Relaxed structures: TiMoSi4

Films of TiMoSi4 were cut with (100) or (110) faces. Each has the bulk's composition, and bare surfaces. Indices refer to the conventional cell of the ordered crystal (C2/m). The in-plane lattice was held at the bulk's, and all atoms relaxed.

The (100) surface of TiMoSi4 (C2/m), 13.5 Å film, relaxed in r2SCAN:
24
Lattice="7.0675 0 0 0 3.4946 0 0 0 24.9649" pbc="T T F"
Si 0.967 1.747 6.402
Si 4.299 1.747 6.433
Ti 6.178 0 7.084
Mo 2.629 0 7.281
Si 4.444 0 9.01
Si 6.165 1.747 9.017
Si 0.831 0 9.098
Si 2.611 1.747 9.158
Mo 4.428 1.747 10.991
Ti 0.851 1.747 11.095
Si 2.653 0 11.622
Si 6.147 0 11.718
Si 0.881 0 13.247
Si 4.375 0 13.343
Ti 6.177 1.747 13.87
Mo 2.6 1.747 13.974
Si 4.417 1.747 15.807
Si 6.197 0 15.867
Si 0.863 1.747 15.948
Si 2.584 0 15.955
Mo 4.399 0 17.684
Ti 0.85 0 17.881
Si 2.729 1.747 18.532
Si 6.061 1.747 18.563

The (100) surface of TiMoSi4 (C2/m), 13.5 Å film, relaxed in PBEsol:
24
Lattice="7.0696 0 0 0 3.4889 0 0 0 24.9649" pbc="T T F"
Si 0.957 1.744 6.492
Si 4.31 1.744 6.515
Ti 6.177 0 7.143
Mo 2.629 0 7.339
Si 0.828 0 9.14
Si 4.446 0 9.057
Si 6.169 1.744 9.059
Si 2.612 1.744 9.21
Mo 4.435 1.744 11.034
Ti 0.843 1.744 11.124
Si 2.649 0 11.61
Si 6.154 0 11.707
Si 0.877 0 13.258
Si 4.381 0 13.355
Ti 6.187 1.744 13.841
Mo 2.595 1.744 13.93
Si 6.202 0 15.825
Si 4.418 1.744 15.755
Si 2.584 0 15.908
Si 0.861 1.744 15.906
Mo 4.401 0 17.626
Ti 0.853 0 17.822
Si 2.72 1.744 18.449
Si 6.073 1.744 18.473

The (110) surface of TiMoSi4 (C2/m), 10.1 Å film, relaxed in r2SCAN:
36
Lattice="7.0675 0.0033 0 -0.0165 7.0955 0 0 0 22.4314" pbc="T T F"
Ti 0.904 5.794 6.726
Si 2.69 3.885 6.943
Mo 4.387 5.803 6.862
Si 6.136 3.896 6.954
Si 4.432 1.457 7.259
Si 0.89 1.31 7.434
Si 2.689 7.011 8.047
Si 6.121 7.002 8.035
Si 0.88 4.218 8.635
Si 4.419 4.228 8.686
Ti 6.174 2.289 9.161
Mo 2.655 2.36 9.171
Ti 0.881 6.627 9.894
Mo 4.393 6.531 9.989
Si 6.193 4.645 10.366
Si 2.611 4.712 10.373
Si 0.894 2.076 11.011
Si 4.404 2.134 10.977
Si 6.175 0.58 11.42
Si 2.665 0.522 11.454
Si 4.442 5.04 12.059
Si 0.859 5.107 12.065
Mo 2.659 3.221 12.443
Ti 6.171 3.125 12.537
Mo 4.414 0.297 13.26
Ti 0.894 0.367 13.27
Si 2.633 5.524 13.745
Si 6.172 5.535 13.796
Si 0.931 2.75 14.397
Si 4.363 2.742 14.384
Si 6.179 1.347 14.998
Si 2.636 1.199 15.172
Si 0.916 5.856 15.478
Si 4.362 5.867 15.488
Mo 2.665 3.949 15.57
Ti 6.148 3.958 15.705

The (110) surface of TiMoSi4 (C2/m), 10.1 Å film, relaxed in PBEsol:
36
Lattice="7.0696 0 0 -0.0198 6.9878 0 0 0 22.4314" pbc="T T F"
Ti 0.899 5.676 6.716
Si 2.686 3.765 6.948
Mo 4.387 5.686 6.865
Si 6.141 3.784 6.968
Si 4.431 1.415 7.274
Si 0.887 1.329 7.4
Si 6.142 6.849 8.036
Si 2.664 6.858 8.049
Si 0.879 4.137 8.646
Si 4.416 4.133 8.7
Ti 6.172 2.218 9.177
Mo 2.654 2.281 9.189
Ti 0.879 6.526 9.89
Mo 4.389 6.438 9.968
Si 2.608 4.632 10.374
Si 6.195 4.566 10.363
Si 0.887 2.071 11.009
Si 4.41 2.118 10.981
Si 6.182 0.542 11.422
Si 2.659 0.495 11.451
Si 0.855 5.035 12.069
Si 4.442 4.969 12.057
Ti 6.171 3.075 12.541
Mo 2.661 3.162 12.464
Mo 4.415 0.332 13.243
Ti 0.897 0.395 13.254
Si 2.633 5.468 13.732
Si 6.171 5.464 13.785
Si 4.386 2.743 14.383
Si 0.907 2.752 14.395
Si 6.183 1.284 15.031
Si 2.638 1.198 15.158
Si 0.908 5.817 15.463
Si 4.364 5.836 15.484
Mo 2.663 3.915 15.567
Ti 6.151 3.924 15.715
